Relaxed structures: CoSi2

Films of CoSi2 with (111) faces were cut to different thicknesses. Each has the bulk's composition, and bare surfaces. The in-plane lattice was held at the bulk's, and all atoms relaxed.

The (111) surface of CoSi2 (Fm-3m), 6.2 Å film, relaxed in PBEsol (VASP):
6
Lattice="3.7565 0 0 -1.8783 3.2532 0 0 0 17.6126" pbc="T T F"
Si 0 0 6.6
Co 1.878 1.084 7.266
Si 0 2.169 8.059
Si 1.878 1.084 9.554
Co 0 2.169 10.347
Si 0 0 11.013

The (111) surface of CoSi2 (Fm-3m), 15.4 Å film, relaxed in PBEsol (VASP):
15
Lattice="3.7565 0 0 -1.8783 3.2532 0 0 0 26.8378" pbc="T T F"
Si 0 0 6.606
Co 1.878 1.084 7.275
Si 0 2.169 8.055
Si 1.878 1.084 9.56
Co 0 2.169 10.363
Si 0 0 11.117
Si 0 2.169 12.659
Co 0 0 13.419
Si 1.878 1.084 14.179
Si 0 0 15.721
Co 1.878 1.084 16.475
Si 0 2.169 17.278
Si 1.878 1.084 18.783
Co 0 2.169 19.563
Si 0 0 20.232
